Relaxed structures: MnNi6In

In MnNi6In, every In atom was replaced by Al, Zn or Sn. Each began in the structure of MnNi6In, and the atoms and the lattice relaxed within its symmetry.

MnNi6Al (P4/mmm), spin-polarized, relaxed in r2SCAN (VASP):
{"group": "P4/mmm", "cell": {"a": 3.548, "c": 7.043}, "sites": [["Al", "1b", 0, 0, 0.5], ["Mn", "1a", 0, 0, 0], ["Ni", "1c", 0.5, 0.5, 0], ["Ni", "1d", 0.5, 0.5, 0.5], ["Ni", "4i", 0, 0.5, 0.2522]]}

MnNi6Al (P4/mmm), spin-polarized, relaxed in PBEsol (VASP):
{"group": "P4/mmm", "cell": {"a": 3.52, "c": 6.986}, "sites": [["Al", "1b", 0, 0, 0.5], ["Mn", "1a", 0, 0, 0], ["Ni", "1c", 0.5, 0.5, 0], ["Ni", "1d", 0.5, 0.5, 0.5], ["Ni", "4i", 0, 0.5, 0.2486]]}

MnNi6Zn (P4/mmm), spin-polarized, relaxed in r2SCAN (VASP):
{"group": "P4/mmm", "cell": {"a": 3.546, "c": 7.057}, "sites": [["Mn", "1a", 0, 0, 0], ["Ni", "1c", 0.5, 0.5, 0], ["Ni", "1d", 0.5, 0.5, 0.5], ["Ni", "4i", 0, 0.5, 0.2507], ["Zn", "1b", 0, 0, 0.5]]}

MnNi6Zn (P4/mmm), spin-polarized, relaxed in PBEsol (VASP):
{"group": "P4/mmm", "cell": {"a": 3.513, "c": 7.002}, "sites": [["Mn", "1a", 0, 0, 0], ["Ni", "1c", 0.5, 0.5, 0], ["Ni", "1d", 0.5, 0.5, 0.5], ["Ni", "4i", 0, 0.5, 0.2474], ["Zn", "1b", 0, 0, 0.5]]}

MnNi6Sn (P4/mmm), spin-polarized, relaxed in r2SCAN (VASP):
{"group": "P4/mmm", "cell": {"a": 3.646, "c": 7.177}, "sites": [["Mn", "1a", 0, 0, 0], ["Ni", "1c", 0.5, 0.5, 0], ["Ni", "1d", 0.5, 0.5, 0.5], ["Ni", "4i", 0, 0.5, 0.2382], ["Sn", "1b", 0, 0, 0.5]]}

MnNi6Sn (P4/mmm), spin-polarized, relaxed in PBEsol (VASP):
{"group": "P4/mmm", "cell": {"a": 3.615, "c": 7.101}, "sites": [["Mn", "1a", 0, 0, 0], ["Ni", "1c", 0.5, 0.5, 0], ["Ni", "1d", 0.5, 0.5, 0.5], ["Ni", "4i", 0, 0.5, 0.2361], ["Sn", "1b", 0, 0, 0.5]]}

MnNi6Al (P4/mmm), held on the lattice of MnNi6In, spin-polarized, relaxed in r2SCAN (VASP):
{"group": "P4/mmm", "cell": {"a": 3.641, "c": 7.21}, "sites": [["Al", "1b", 0, 0, 0.5], ["Mn", "1a", 0, 0, 0], ["Ni", "1c", 0.5, 0.5, 0], ["Ni", "1d", 0.5, 0.5, 0.5], ["Ni", "4i", 0, 0.5, 0.2529]]}

MnNi6Al (P4/mmm), held on the lattice of MnNi6In, spin-polarized, relaxed in PBEsol (VASP):
{"group": "P4/mmm", "cell": {"a": 3.61, "c": 7.132}, "sites": [["Al", "1b", 0, 0, 0.5], ["Mn", "1a", 0, 0, 0], ["Ni", "1c", 0.5, 0.5, 0], ["Ni", "1d", 0.5, 0.5, 0.5], ["Ni", "4i", 0, 0.5, 0.2487]]}
